Relaxed structures: AuSbTe2

In AuSbTe2, one Te atom in 16 was replaced by I or Bi. All runs used one cell of 32 atoms, in which the atoms and the lattice relaxed.

AuSbTe2 (Cmmm), relaxed in HSE06:
{"group": "Cmmm", "cell": {"a": 5.93, "b": 8.429, "c": 4.277}, "sites": [["Au", "2a", 0, 0, 0], ["Sb", "2b", 0, 0.5, 0], ["Te", "4j", 0, 0.2373, 0.5]]}

I substituting for Te in AuSbTe2 (Cmmm), 1 in 16, relaxed in r2SCAN:
{"group": "Fmm2", "cell": {"a": 12.047, "b": 17.153, "c": 16.973}, "sites": [["Au", "8c", 0, 0.1252, 0.3752], ["Au", "8c", 0, 0.1269, 0.8771], ["Au", "16e", 0.2495, 0.1249, 0.1253], ["I", "4a", 0, 0, 0.7515], ["Sb", "8c", 0, 0.1248, 0.1257], ["Sb", "8c", 0, 0.1298, 0.62], ["Sb", "16e", 0.236, 0.1249, 0.8752], ["Te", "4a", 0, 0, 0.2582], ["Te", "4a", 0, 0, 0.4899], ["Te", "4a", 0, 0, 0.993], ["Te", "8b", 0.25, 0.25, 0.007], ["Te", "8b", 0.25, 0.25, 0.2434], ["Te", "8c", 0, 0.2451, 0.4952], ["Te", "8c", 0, 0.2475, 0.259], ["Te", "8d", 0.2436, 0, 0.2431], ["Te", "8d", 0.2499, 0, 0.5071]]}

I substituting for Te in AuSbTe2 (Cmmm), 1 in 16, relaxed in PBEsol:
{"group": "Fmm2", "cell": {"a": 11.885, "b": 16.869, "c": 16.804}, "sites": [["Au", "8c", 0, 0.1252, 0.3752], ["Au", "8c", 0, 0.1267, 0.877], ["Au", "16e", 0.2495, 0.1249, 0.1252], ["I", "4a", 0, 0, 0.7557], ["Sb", "8c", 0, 0.1249, 0.1253], ["Sb", "8c", 0, 0.1294, 0.621], ["Sb", "16e", 0.2451, 0.1248, 0.875], ["Te", "4a", 0, 0, 0.2596], ["Te", "4a", 0, 0, 0.49], ["Te", "4a", 0, 0, 0.9896], ["Te", "8b", 0.25, 0.25, 0.0093], ["Te", "8b", 0.25, 0.25, 0.2405], ["Te", "8c", 0, 0.247, 0.4928], ["Te", "8c", 0, 0.2496, 0.261], ["Te", "8d", 0.2443, 0, 0.2404], ["Te", "8d", 0.2498, 0, 0.5095]]}

I substituting for Te in AuSbTe2 (Cmmm), 1 in 16, relaxed in HSE06:
{"group": "Fmm2", "cell": {"a": 11.953, "b": 17.185, "c": 16.859}, "sites": [["Au", "8c", 0, 0.1256, 0.3752], ["Au", "8c", 0, 0.1264, 0.8765], ["Au", "16e", 0.2497, 0.1248, 0.1255], ["I", "4a", 0, 0, 0.751], ["Sb", "8c", 0, 0.1244, 0.1261], ["Sb", "8c", 0, 0.1302, 0.6199], ["Sb", "16e", 0.2386, 0.1248, 0.875], ["Te", "4a", 0, 0, 0.2576], ["Te", "4a", 0, 0, 0.4915], ["Te", "4a", 0, 0, 0.9938], ["Te", "8b", 0.25, 0.25, 0.0061], ["Te", "8b", 0.25, 0.25, 0.2441], ["Te", "8c", 0, 0.2458, 0.4965], ["Te", "8c", 0, 0.2482, 0.2578], ["Te", "8d", 0.2439, 0, 0.2438], ["Te", "8d", 0.2499, 0, 0.0059]]}

Bi substituting for Te in AuSbTe2 (Cmmm), 1 in 16, relaxed in r2SCAN:
{"group": "Fmm2", "cell": {"a": 11.973, "b": 17.147, "c": 16.971}, "sites": [["Au", "8c", 0, 0.125, 0.3745], ["Au", "8c", 0, 0.1274, 0.8772], ["Au", "16e", 0.2496, 0.1251, 0.1245], ["Bi", "4a", 0, 0, 0.7627], ["Sb", "8c", 0, 0.1233, 0.6254], ["Sb", "8c", 0, 0.1251, 0.1249], ["Sb", "16e", 0.2381, 0.1254, 0.8749], ["Te", "4a", 0, 0, 0.2589], ["Te", "4a", 0, 0, 0.4906], ["Te", "4a", 0, 0, 0.9959], ["Te", "8b", 0.25, 0.25, 0.0068], ["Te", "8b", 0.25, 0.25, 0.2418], ["Te", "8c", 0, 0.2469, 0.2558], ["Te", "8c", 0, 0.2485, 0.4911], ["Te", "8d", 0.249, 0, 0.2423], ["Te", "8d", 0.2496, 0, 0.0071]]}

Bi substituting for Te in AuSbTe2 (Cmmm), 1 in 16, relaxed in PBEsol:
{"group": "Fmm2", "cell": {"a": 11.832, "b": 16.873, "c": 16.804}, "sites": [["Au", "8c", 0, 0.125, 0.3746], ["Au", "8c", 0, 0.128, 0.8777], ["Au", "16e", 0.2494, 0.1251, 0.1243], ["Bi", "4a", 0, 0, 0.7644], ["Sb", "8c", 0, 0.1231, 0.6254], ["Sb", "8c", 0, 0.1251, 0.125], ["Sb", "16e", 0.2441, 0.1252, 0.8747], ["Te", "4a", 0, 0, 0.2599], ["Te", "4a", 0, 0, 0.4889], ["Te", "4a", 0, 0, 0.9916], ["Te", "8b", 0.25, 0.25, 0.0095], ["Te", "8b", 0.25, 0.25, 0.2395], ["Te", "8c", 0, 0.2485, 0.2588], ["Te", "8c", 0, 0.2486, 0.4902], ["Te", "8d", 0.2489, 0, 0.2396], ["Te", "8d", 0.2499, 0, 0.0093]]}

Bi substituting for Te in AuSbTe2 (Cmmm), 1 in 16, relaxed in HSE06:
{"group": "Fmm2", "cell": {"a": 11.898, "b": 17.137, "c": 16.872}, "sites": [["Au", "8c", 0, 0.1252, 0.3744], ["Au", "8c", 0, 0.1278, 0.8777], ["Au", "16e", 0.2496, 0.125, 0.1245], ["Bi", "4a", 0, 0, 0.7631], ["Sb", "8c", 0, 0.1229, 0.6256], ["Sb", "8c", 0, 0.125, 0.1249], ["Sb", "16e", 0.2391, 0.1253, 0.8749], ["Te", "4a", 0, 0, 0.2576], ["Te", "4a", 0, 0, 0.4917], ["Te", "4a", 0, 0, 0.9965], ["Te", "8b", 0.25, 0.25, 0.006], ["Te", "8b", 0.25, 0.25, 0.2428], ["Te", "8c", 0, 0.2471, 0.2545], ["Te", "8c", 0, 0.2491, 0.4919], ["Te", "8d", 0.2485, 0, 0.243], ["Te", "8d", 0.2494, 0, 0.006]]}
